Crystal record: Nb5Mo3 (Pmm2)

This crystal was derived from Ti5Mo3 (Pmm2) by replacing Ti by Nb.

r2SCAN: meta-GGA DFT, gave the structure
HSE06: hybrid DFT, relaxed for itself
PBEsol: plane-wave DFT, relaxed for itself

Computing times, on virtual CPUs of a shared AMD EPYC server
Method | k-points | One run
r2SCAN | 11×6×6 | 2.3 min on 1 CPU
PBEsol | 11×6×6 | 60 s on 1 CPU
r2SCAN+SOC | 11×6×6 | 3 min on 2 CPUs
HSE06 | 9×5×5 | 2 min on 4 CPUs
One run is the wall time to compute the 8-atom cell from scratch, at fixed geometry with those k-points, plus any analysis of its bands, orbitals and charges, which differs between methods.

The resistivity is only the part that phonons cause in a perfect, ordered crystal, by the Boltzmann equation with harmonic phonons and no thermal expansion. In tests, half of 74 compounds measured 1.1 to 2 times r2SCAN's value, or 1.2 to 2.1 times PBEsol's, in part from their defects. A quarter measured more, carbides often several times as much, and a few about a third less than was computed. The mean over directions is the inverse of the mean conductivity, and is near a polycrystal's value. HSE06 tends to make a metal's bands too wide and its moments too large, so a GGA is often nearer to measurement. The density of states is a broadened average over interpolated bands, and can be 20% or more from the value at the Fermi level itself.

The crystal is orthorhombic (Pmm2). Its primitive cell in POSCAR format:
Nb5Mo3
1.0
3.2227 0 0
0 6.4643 0
0 0 6.5231
Nb Mo
5 3
Direct
0 0 0.9882
0 0 0.4734
0 0.5 0.9922
0.5 0.2537 0.7292
0.5 0.7463 0.7292
0 0.5 0.4776
0.5 0.2532 0.2363
0.5 0.7468 0.2363

At 0 K, r2SCAN finds no imaginary vibration in a supercell of 128 atoms.

Property | r2SCAN | HSE06 | PBEsol
Formation energy (eV/atom) | −0.084 | −0.087 | −0.085
Volume per atom (Å³) | 16.99 | 16.75 | 16.56
Resistivity from phonons at 300 K (mean over directions), in μΩ cm | 7.81 | n/a | 6.39
Bulk modulus (GPa) | n/a | n/a | 217
Density of states at E_F (states/eV per atom) | 0.75 | 0.67 | 0.73

It has no band gap in r2SCAN, and the states at the Fermi level are mainly Nb d and Mo d. It has none in HSE06 either.